Computed properties of Au8S (Immm)

Au8S was modelled from Ag8S (Imm2) by replacing Ag by Au.

Method
Structure relaxed by PBEsol in the program GPAW. Relaxed separately: the machine-learned potential MACE-MPA-0.

Computing times, on virtual CPUs of a shared Intel Xeon server
Method | k-points | One run
PBEsol (GPAW) | 6×6×6 | 3.7 min on 2 CPUs
TPSS (VASP) | 6×6×6 | not given
MACE-MPA-0 | n/a | under 1 s on 1 CPU
One run is the wall time to compute the 9-atom cell from scratch, at fixed geometry with those k-points, plus any analysis of its bands, orbitals and charges, which differs between methods.

A machine-learned potential finds that this structure, once disturbed, distorts and gains at least 107 meV per atom. The formation energy's elemental references include the S8 molecule. The density of states is a broadened average over interpolated bands, and can be 20% or more from the value at the Fermi level itself.

Structure
The crystal is orthorhombic (Immm). Its primitive cell in POSCAR format:
Au8S
1.0
-2.8995 3.6579 3.9771
2.8995 -3.6579 3.9771
2.8995 3.6579 -3.9771
S Au
1 8
Direct
0.8889 0.8889 0
0.5971 0.3889 0.2082
0.1807 0.3889 0.7918
0.6516 0.9152 0.2636
0.6516 0.388 0.7364
0.5674 0.8889 0.6785
0.2104 0.8889 0.3215
0.1262 0.8626 0.7364
0.1262 0.3898 0.2636

Properties
Property | PBEsol | MACE-MPA-0
Formation energy (eV/atom) | 0.269 | 0.209
Volume per atom (Å³) | 18.75 | 19.70
Density of states at E_F (states/eV per atom) | 0.33 | n/a

It has no band gap in PBEsol, and the states at the Fermi level are mainly Au d and Au s.

Stability
At 0 K, MACE-MPA-0 finds a vibration that is very soft or unstable. In PBEsol it is unstable against its elements.